Relaxed structures: Fe2PtNi

Biaxial strain was applied to Fe2PtNi in the (010) plane. Positive strain is tensile. Indices refer to the conventional cell of the ordered crystal (Pmm2). The atoms and the rest of the lattice relaxed, so that the only stress is the imposed one.

Fe2PtNi (Pmm2), spin-polarized, relaxed in LDA (SIESTA):
{"group": "Pmm2", "cell": {"a": 2.582, "b": 4.126, "c": 4.434}, "sites": [["Fe", "1c", 0.5, 0, 0.5089], ["Fe", "1d", 0.5, 0.5, 0.8388], ["Ni", "1a", 0, 0, 0.9842], ["Pt", "1b", 0, 0.5, 0.3347]]}

Fe2PtNi (Pmm2), -0.5% biaxial strain in the (010) plane, spin-polarized, relaxed in PBEsol (VASP):
{"group": "Pmm2", "cell": {"a": 2.592, "b": 4.19, "c": 4.456}, "sites": [["Fe", "1c", 0.5, 0, 0.5063], ["Fe", "1d", 0.5, 0.5, 0.8396], ["Ni", "1a", 0, 0, 0.985], ["Pt", "1b", 0, 0.5, 0.3358]]}

Fe2PtNi (Pmm2), -0.5% biaxial strain in the (010) plane, spin-polarized, relaxed in LDA (SIESTA):
{"group": "Pmm2", "cell": {"a": 2.569, "b": 4.14, "c": 4.412}, "sites": [["Fe", "1c", 0.5, 0, 0.5084], ["Fe", "1d", 0.5, 0.5, 0.8387], ["Ni", "1a", 0, 0, 0.9848], ["Pt", "1b", 0, 0.5, 0.3348]]}

Fe2PtNi (Pmm2), -1% biaxial strain in the (010) plane, spin-polarized, relaxed in PBEsol (VASP):
{"group": "Pmm2", "cell": {"a": 2.579, "b": 4.205, "c": 4.433}, "sites": [["Fe", "1c", 0.5, 0, 0.5057], ["Fe", "1d", 0.5, 0.5, 0.8394], ["Ni", "1a", 0, 0, 0.9857], ["Pt", "1b", 0, 0.5, 0.3359]]}

Fe2PtNi (Pmm2), -1% biaxial strain in the (010) plane, spin-polarized, relaxed in LDA (SIESTA):
{"group": "Pmm2", "cell": {"a": 2.556, "b": 4.154, "c": 4.389}, "sites": [["Fe", "1c", 0.5, 0, 0.5078], ["Fe", "1d", 0.5, 0.5, 0.8385], ["Ni", "1a", 0, 0, 0.9856], ["Pt", "1b", 0, 0.5, 0.3348]]}

Fe2PtNi (Pmm2), -1.5% biaxial strain in the (010) plane, spin-polarized, relaxed in PBEsol (VASP):
{"group": "Pmm2", "cell": {"a": 2.566, "b": 4.219, "c": 4.411}, "sites": [["Fe", "1c", 0.5, 0, 0.5053], ["Fe", "1d", 0.5, 0.5, 0.8392], ["Ni", "1a", 0, 0, 0.9863], ["Pt", "1b", 0, 0.5, 0.3359]]}

Fe2PtNi (Pmm2), -1.5% biaxial strain in the (010) plane, spin-polarized, relaxed in LDA (SIESTA):
{"group": "Pmm2", "cell": {"a": 2.543, "b": 4.169, "c": 4.367}, "sites": [["Fe", "1c", 0.5, 0, 0.5072], ["Fe", "1d", 0.5, 0.5, 0.8384], ["Ni", "1a", 0, 0, 0.9863], ["Pt", "1b", 0, 0.5, 0.3349]]}

Fe2PtNi (Pmm2), -1.5% biaxial strain in the (010) plane, other dimensions held, spin-polarized, relaxed in PBEsol (VASP):
{"group": "Pmm2", "cell": {"a": 2.566, "b": 4.175, "c": 4.411}, "sites": [["Fe", "1c", 0.5, 0, 0.5066], ["Fe", "1d", 0.5, 0.5, 0.8388], ["Ni", "1a", 0, 0, 0.986], ["Pt", "1b", 0, 0.5, 0.3353]]}

Fe2PtNi (Pmm2), -1.5% biaxial strain in the (010) plane, other dimensions held, spin-polarized, relaxed in LDA (SIESTA):
{"group": "Pmm2", "cell": {"a": 2.543, "b": 4.125, "c": 4.367}, "sites": [["Fe", "1c", 0.5, 0, 0.5086], ["Fe", "1d", 0.5, 0.5, 0.8378], ["Ni", "1a", 0, 0, 0.986], ["Pt", "1b", 0, 0.5, 0.3342]]}
